Relaxed structures: C5H5NO3S

Hydrostatic pressure was applied to C5H5NO3S. The atoms and the lattice relaxed at each pressure.

C5H5NO3S (P21/c), relaxed in HSE06+D3 (VASP):
{"group": "P2_1/c", "cell": {"a": 5.3, "b": 15.348, "c": 7.739, "beta": 112.34}, "sites": [["C", "4e", 0.2524, 0.0855, 0.1537], ["C", "4e", 0.2702, 0.6633, 0.1194], ["C", "4e", 0.332, 0.086, 0.3447], ["C", "4e", 0.3381, 0.6638, 0.3092], ["C", "4e", 0.4213, 0.1243, 0.0764], ["H", "4e", 0.061, 0.056, 0.0683], ["H", "4e", 0.0872, 0.6929, 0.0208], ["H", "4e", 0.2017, 0.6945, 0.3644], ["H", "4e", 0.2132, 0.056, 0.4155], ["H", "4e", 0.3872, 0.625, 0.9051], ["N", "4e", 0.4341, 0.6241, 0.0483], ["O", "4e", 0.1633, 0.0512, 0.7552], ["O", "4e", 0.1852, 0.2085, 0.774], ["O", "4e", 0.4114, 0.6253, 0.6918], ["S", "4e", 0.3284, 0.1269, 0.8303]]}

C5H5NO3S (P21/c), relaxed in rVV10 (our DFT code):
{"group": "P2_1/c", "cell": {"a": 5.262, "b": 15.228, "c": 7.811, "beta": 112.33}, "sites": [["C", "4e", 0.25, 0.0851, 0.155], ["C", "4e", 0.2642, 0.6643, 0.1186], ["C", "4e", 0.3311, 0.0853, 0.3459], ["C", "4e", 0.3344, 0.6648, 0.3081], ["C", "4e", 0.4218, 0.1244, 0.0781], ["H", "4e", 0.0556, 0.0552, 0.0699], ["H", "4e", 0.0787, 0.6943, 0.0202], ["H", "4e", 0.1968, 0.6961, 0.3636], ["H", "4e", 0.2111, 0.0549, 0.4169], ["H", "4e", 0.3809, 0.6244, 0.9035], ["N", "4e", 0.4301, 0.6239, 0.047], ["O", "4e", 0.1589, 0.0488, 0.7528], ["O", "4e", 0.1857, 0.2113, 0.7723], ["O", "4e", 0.3978, 0.6241, 0.6877], ["S", "4e", 0.3306, 0.1266, 0.8309]]}

C5H5NO3S (P21/c), relaxed in r2SCAN+D3(BJ) (our DFT code):
{"group": "P2_1/c", "cell": {"a": 5.229, "b": 15.21, "c": 7.746, "beta": 112.18}, "sites": [["C", "4e", 0.2521, 0.0851, 0.157], ["C", "4e", 0.2625, 0.6645, 0.1198], ["C", "4e", 0.3343, 0.6647, 0.3096], ["C", "4e", 0.3353, 0.0858, 0.3482], ["C", "4e", 0.4217, 0.1242, 0.0779], ["H", "4e", 0.0582, 0.0549, 0.0733], ["H", "4e", 0.0769, 0.6946, 0.0225], ["H", "4e", 0.1983, 0.6957, 0.3668], ["H", "4e", 0.2172, 0.0558, 0.421], ["H", "4e", 0.3768, 0.6252, 0.9033], ["N", "4e", 0.4266, 0.6246, 0.0465], ["O", "4e", 0.1556, 0.0504, 0.7544], ["O", "4e", 0.1856, 0.2107, 0.7751], ["O", "4e", 0.4047, 0.6239, 0.6898], ["S", "4e", 0.328, 0.1268, 0.8313]]}

C5H5NO3S (P21/c), at 1.5 GPa, relaxed in HSE06+D3 (VASP):
{"group": "P2_1/c", "cell": {"a": 5.119, "b": 14.945, "c": 7.677, "beta": 111.79}, "sites": [["C", "4e", 0.2543, 0.0841, 0.1531], ["C", "4e", 0.2547, 0.6657, 0.1256], ["C", "4e", 0.3282, 0.6659, 0.3163], ["C", "4e", 0.3401, 0.0848, 0.3452], ["C", "4e", 0.4251, 0.1242, 0.0723], ["H", "4e", 0.0571, 0.0532, 0.0706], ["H", "4e", 0.0664, 0.6971, 0.0296], ["H", "4e", 0.1904, 0.6979, 0.3744], ["H", "4e", 0.2206, 0.0537, 0.4189], ["H", "4e", 0.3681, 0.6253, 0.9064], ["N", "4e", 0.4193, 0.6247, 0.0507], ["O", "4e", 0.162, 0.0487, 0.75], ["O", "4e", 0.1874, 0.21, 0.7682], ["O", "4e", 0.3969, 0.6237, 0.6948], ["S", "4e", 0.3327, 0.1261, 0.826]]}

C5H5NO3S (P21/c), at 1.5 GPa, relaxed in rVV10 (our DFT code):
{"group": "P2_1/c", "cell": {"a": 5.09, "b": 14.861, "c": 7.743, "beta": 111.68}, "sites": [["C", "4e", 0.2438, 0.6668, 0.1273], ["C", "4e", 0.2564, 0.0838, 0.1545], ["C", "4e", 0.3214, 0.6668, 0.3179], ["C", "4e", 0.3452, 0.0847, 0.3466], ["C", "4e", 0.4287, 0.1241, 0.0726], ["H", "4e", 0.0523, 0.6983, 0.0324], ["H", "4e", 0.0565, 0.0526, 0.0731], ["H", "4e", 0.1837, 0.6989, 0.3776], ["H", "4e", 0.2258, 0.0534, 0.4216], ["H", "4e", 0.3543, 0.625, 0.9059], ["N", "4e", 0.4092, 0.6249, 0.0505], ["O", "4e", 0.1608, 0.0457, 0.747], ["O", "4e", 0.1918, 0.212, 0.7645], ["O", "4e", 0.3804, 0.6216, 0.6924], ["S", "4e", 0.3381, 0.1251, 0.8252]]}

C5H5NO3S (P21/c), at 1.5 GPa, relaxed in r2SCAN+D3(BJ) (our DFT code):
{"group": "P2_1/c", "cell": {"a": 5.06, "b": 14.805, "c": 7.678, "beta": 111.61}, "sites": [["C", "4e", 0.2429, 0.667, 0.127], ["C", "4e", 0.2576, 0.0837, 0.157], ["C", "4e", 0.3218, 0.6667, 0.318], ["C", "4e", 0.3481, 0.0851, 0.3495], ["C", "4e", 0.4282, 0.1239, 0.0734], ["H", "4e", 0.0514, 0.6986, 0.033], ["H", "4e", 0.0582, 0.0521, 0.0769], ["H", "4e", 0.1853, 0.6984, 0.3791], ["H", "4e", 0.2304, 0.0541, 0.4261], ["H", "4e", 0.3514, 0.6258, 0.9045], ["N", "4e", 0.4068, 0.6255, 0.049], ["O", "4e", 0.1579, 0.047, 0.7492], ["O", "4e", 0.1909, 0.2114, 0.7679], ["O", "4e", 0.3873, 0.6216, 0.6932], ["S", "4e", 0.3354, 0.1252, 0.8264]]}

C5H5NO3S (P21/c), at 3 GPa, relaxed in HSE06+D3 (VASP):
{"group": "P2_1/c", "cell": {"a": 5.008, "b": 14.647, "c": 7.62, "beta": 111.37}, "sites": [["C", "4e", 0.2435, 0.6671, 0.1302], ["C", "4e", 0.255, 0.0836, 0.1525], ["C", "4e", 0.3211, 0.667, 0.3219], ["C", "4e", 0.3453, 0.0846, 0.3456], ["C", "4e", 0.4277, 0.1241, 0.069], ["H", "4e", 0.0509, 0.6991, 0.0359], ["H", "4e", 0.0538, 0.0521, 0.0718], ["H", "4e", 0.1824, 0.6993, 0.3825], ["H", "4e", 0.2254, 0.0528, 0.4217], ["H", "4e", 0.3546, 0.6256, 0.9071], ["N", "4e", 0.409, 0.6252, 0.0525], ["O", "4e", 0.1637, 0.0464, 0.7456], ["O", "4e", 0.1902, 0.2108, 0.7629], ["O", "4e", 0.3853, 0.6226, 0.6968], ["S", "4e", 0.3371, 0.1253, 0.8225]]}

C5H5NO3S (P21/c), at 3 GPa, relaxed in rVV10 (our DFT code):
{"group": "P2_1/c", "cell": {"a": 4.994, "b": 14.582, "c": 7.685, "beta": 111.34}, "sites": [["C", "4e", 0.2355, 0.6682, 0.1309], ["C", "4e", 0.2555, 0.0832, 0.1543], ["C", "4e", 0.3172, 0.6679, 0.3224], ["C", "4e", 0.3485, 0.0844, 0.3475], ["C", "4e", 0.4291, 0.124, 0.0699], ["H", "4e", 0.0401, 0.7003, 0.0377], ["H", "4e", 0.0519, 0.0514, 0.0747], ["H", "4e", 0.1789, 0.7003, 0.3846], ["H", "4e", 0.2289, 0.0526, 0.4248], ["H", "4e", 0.3429, 0.6252, 0.9057], ["N", "4e", 0.4013, 0.6254, 0.0514], ["O", "4e", 0.1611, 0.0437, 0.7426], ["O", "4e", 0.1942, 0.2129, 0.7599], ["O", "4e", 0.3705, 0.6204, 0.6933], ["S", "4e", 0.3411, 0.1243, 0.8223]]}

C5H5NO3S (P21/c), at 3 GPa, relaxed in r2SCAN+D3(BJ) (our DFT code):
{"group": "P2_1/c", "cell": {"a": 4.956, "b": 14.546, "c": 7.622, "beta": 111.33}, "sites": [["C", "4e", 0.2337, 0.6686, 0.1298], ["C", "4e", 0.2576, 0.0831, 0.1569], ["C", "4e", 0.3163, 0.6679, 0.3218], ["C", "4e", 0.3521, 0.0847, 0.3505], ["C", "4e", 0.4299, 0.1237, 0.0712], ["H", "4e", 0.0383, 0.701, 0.0371], ["H", "4e", 0.0543, 0.0508, 0.0783], ["H", "4e", 0.1789, 0.7, 0.3849], ["H", "4e", 0.2339, 0.0532, 0.4291], ["H", "4e", 0.3394, 0.6261, 0.904], ["N", "4e", 0.3982, 0.6261, 0.0495], ["O", "4e", 0.1603, 0.0447, 0.7452], ["O", "4e", 0.1945, 0.2119, 0.763], ["O", "4e", 0.3746, 0.6202, 0.693], ["S", "4e", 0.3403, 0.1242, 0.8239]]}

C5H5NO3S (P21/c), at 6 GPa, relaxed in HSE06+D3 (VASP):
{"group": "P2_1/c", "cell": {"a": 4.856, "b": 14.249, "c": 7.531, "beta": 111.01}, "sites": [["C", "4e", 0.2323, 0.669, 0.132], ["C", "4e", 0.2517, 0.0826, 0.1533], ["C", "4e", 0.3148, 0.6686, 0.3251], ["C", "4e", 0.3472, 0.0839, 0.3482], ["C", "4e", 0.4279, 0.1238, 0.0672], ["H", "4e", 0.0339, 0.7021, 0.039], ["H", "4e", 0.0445, 0.0503, 0.0741], ["H", "4e", 0.1741, 0.7015, 0.3884], ["H", "4e", 0.2257, 0.0513, 0.4267], ["H", "4e", 0.341, 0.6255, 0.9043], ["N", "4e", 0.3999, 0.6256, 0.0514], ["O", "4e", 0.1652, 0.0438, 0.7399], ["O", "4e", 0.1963, 0.2123, 0.7576], ["O", "4e", 0.3671, 0.6208, 0.6941], ["S", "4e", 0.3433, 0.1243, 0.8204]]}

C5H5NO3S (P21/c), at 6 GPa, relaxed in rVV10 (our DFT code):
{"group": "P2_1/c", "cell": {"a": 4.852, "b": 14.235, "c": 7.596, "beta": 111.02}, "sites": [["C", "4e", 0.2254, 0.6704, 0.1312], ["C", "4e", 0.2528, 0.0822, 0.1568], ["C", "4e", 0.3122, 0.6696, 0.3243], ["C", "4e", 0.351, 0.0839, 0.3518], ["C", "4e", 0.4291, 0.1237, 0.0697], ["H", "4e", 0.0245, 0.7037, 0.0396], ["H", "4e", 0.0441, 0.0493, 0.0789], ["H", "4e", 0.1725, 0.7026, 0.3891], ["H", "4e", 0.2307, 0.0514, 0.4318], ["H", "4e", 0.3291, 0.6256, 0.9014], ["N", "4e", 0.3923, 0.6262, 0.0487], ["O", "4e", 0.1641, 0.0411, 0.7379], ["O", "4e", 0.1999, 0.214, 0.7566], ["O", "4e", 0.3526, 0.6191, 0.689], ["S", "4e", 0.3473, 0.1233, 0.8217]]}
